Orthorhombic Sr4CuNiO6 from first principles

The starting structure is that of Ba4AgAuO6 (Cmcm), with Au replaced by Ni, Ag replaced by Cu, and Ba replaced by Sr.

Method
VASP relaxed the atoms and the lattice in PBE+U, with PBE PAW potentials (O, Ni_pv, Cu, Sr_sv), a 520 eV cutoff, Gaussian smearing of 0.05 eV, U = 6.2 eV on Ni d and 5×5×2 k-points along the computed cell's own vectors. r2SCAN was run once at that geometry, with no U, from the same starting spins. The spins are collinear and spin–orbit coupling is left out, so no moment has an orbital part. An atom's moment is the part within a sphere round it, so the atoms' moments needn't add up to the cell's. In a test, such moments on V to Ni lay typically 0.2 to 0.4 μB from measured ordered moments. In a test, a search of spin orders like the one below ended with antiparallel spins for three in four known antiferromagnets, and with parallel ones for seven in eight ferromagnets.

Computing times, on virtual CPUs of a shared server
Method | k-points | Work | Runs | Total CPU time
PBE+U (VASP) | 5×5×2 | 1 cell of 24 atoms, relaxed | 15 | 24 h
r2SCAN (VASP) | 5×5×2 | 1 cell of 24 atoms, fixed geometry | 1 | 2.1 h
A total includes any relaxation, mostly from another method's geometry, and further runs for band edges, spin states, other properties or references, whose cells and meshes can differ.

The PBE+U formation energy is against the pure elements, each relaxed by the same method but with no U on Ni. It includes the fitted corrections of Wang et al. (2021) that the Materials Project uses: −0.687 eV for each O and −2.541 eV for each Ni. In a test on known compounds, such values lay typically 0.05 eV per atom from measured enthalpies, and over 0.18 in one case of ten. It doesn't show whether the crystal is stable against other compounds.

Structure
The crystal is orthorhombic (Cmcm). Its 24-atom cell in POSCAR format:
Sr4CuNiO6
1.0
6.2898 -2.6868 0
6.2898 2.6868 0
0 0 10.7261
O Ni Cu Sr
12 2 2 8
Direct
0.5714 0.7354 0.25
0.8437 0.8437 0.5
0.2646 0.4286 0.25
0.7391 0.2609 0.3896
0.8437 0.8437 0
0.1563 0.1563 0
0.7354 0.5714 0.75
0.4286 0.2646 0.75
0.7391 0.2609 0.1104
0.1563 0.1563 0.5
0.2609 0.7391 0.6104
0.2609 0.7391 0.8896
0 0 0
0 0 0.5
0.4425 0.5575 0.25
0.5575 0.4425 0.75
0.9106 0.7949 0.75
0.3531 0.3531 0.5
0.0894 0.2051 0.25
0.2051 0.0894 0.75
0.7949 0.9106 0.25
0.6469 0.6469 0
0.6469 0.6469 0.5
0.3531 0.3531 0

Spin moments in μB, in the same order of atoms:
PBE+U: 0.00 0.04 0.00 0.01 −0.04 −0.04 0.00 0.00 −0.01 0.04 0.01 −0.01 1.35 −1.35 0.00 0.00 0.00 0.00 0.00 0.00 0.00 0.00 0.00 0.00
r2SCAN: 0.00 0.02 0.00 −0.08 −0.02 −0.02 0.00 0.00 0.09 0.02 −0.08 0.09 0.85 −0.85 0.00 0.00 0.00 0.00 0.00 0.00 0.00 0.00 0.00 0.00

Results
Net spin moment of the 24-atom cell: PBE+U gives 0.00 μB, r2SCAN gives 0.00 μB
Formation energy: PBE+U gives −2.370 eV/atom
Volume: PBE+U gives 15.11 Å³ per atom

In PBE+U the state given has antiparallel spins that cancel, and a gap at the computed k-points. Its spins started with sizes of 1 μB on Ni. The crystal was first relaxed from a start with parallel spins, and one other pattern of signs was then tried at that geometry. That lay 310 meV per atom of Ni below the first state, so it was relaxed in its turn and is the one given. The first had parallel spins, with a net moment of 2.00 μB for this cell. An order that wasn't tried may lie lower. The relaxation kept the symmetry of the atoms and their starting spins. Any distortions of under 0.02 Å were then averaged out. r2SCAN reached another spin state than PBE+U did.